Relaxed structures: Fe2GaN3

Films of Fe2GaN3 with (010) faces were cut to different thicknesses. Each has the bulk's composition, and bare surfaces. Indices refer to the conventional cell of the ordered crystal (Imm2). On the cubic axes of the simpler crystal in which Fe and Ga aren't told apart, (010) is of the type {110}. The in-plane lattice was held at the bulk's, and all atoms relaxed.

The (010) surface of Fe2GaN3 (Imm2), 4.7 Å film, relaxed in PBE (Quantum ESPRESSO) (doubtful):
6
Lattice="4.2143 0 0 0 3.1014 0 0 0 16.321" pbc="T T F"
N 1.361 0 6.344
Fe 1.769 1.551 6.945
Ga 0.107 0 8.161
N 3.116 1.551 8.161
Fe 1.769 1.551 9.376
N 1.361 0 9.977

The (010) surface of Fe2GaN3 (Imm2), 9.4 Å film, relaxed in PBE (Quantum ESPRESSO) (doubtful):
12
Lattice="4.2143 0 0 0 3.1014 0 0 0 21.0422" pbc="T T F"
N 1.357 0 6.337
Fe 1.815 1.551 6.9
Ga 0.078 0 8.071
N 3.089 1.551 8.179
N 1.071 0 9.842
Fe 2.073 1.551 9.763
N 3.178 1.551 11.201
Fe 4.18 0 11.279
N 0.982 0 12.863
Ga 2.185 1.551 12.971
Fe 3.923 0 14.142
N 3.464 1.551 14.705

The (010) surface of Fe2GaN3 (Imm2), 14.2 Å film, relaxed in PBE (Quantum ESPRESSO) (doubtful):
18
Lattice="4.2143 0 0 0 3.1014 0 0 0 25.7633" pbc="T T F"
N 1.39 0 6.339
Fe 1.831 1.551 6.916
Ga 0.088 0 8.061
N 3.107 1.551 8.192
N 1.097 0 9.837
Fe 2.079 1.551 9.781
Fe 4.185 0 11.248
N 3.186 1.551 11.258
N 0.903 0 12.882
Ga 2.046 1.551 12.882
Fe 4.185 0 14.515
N 3.186 1.551 14.505
N 1.097 0 15.926
Fe 2.079 1.551 15.982
N 3.107 1.551 17.572
Ga 0.088 0 17.702
Fe 1.831 1.551 18.847
N 1.39 0 19.424

The (010) surface of Fe2GaN3 (Imm2), 18.9 Å film, relaxed in PBE (Quantum ESPRESSO) (doubtful):
24
Lattice="4.2143 0 0 0 3.1014 0 0 0 30.4845" pbc="T T F"
N 1.406 0 6.336
Fe 1.851 1.551 6.912
Ga 0.107 0 8.055
N 3.128 1.551 8.185
N 1.113 0 9.839
Fe 2.097 1.551 9.772
Fe 4.194 0 11.238
N 3.193 1.551 11.263
N 0.901 0 12.89
Ga 2.033 1.551 12.87
Fe 4.171 0 14.543
N 3.199 1.551 14.494
Fe 2.064 1.551 15.942
N 1.092 0 15.991
Ga 4.14 0 17.615
N 3.008 1.551 17.594
N 1.086 0 19.221
Fe 2.087 1.551 19.246
N 3.22 1.551 20.646
Fe 4.204 0 20.713
N 1.021 0 22.3
Ga 2.214 1.551 22.429
Fe 3.958 0 23.572
N 3.513 1.551 24.148
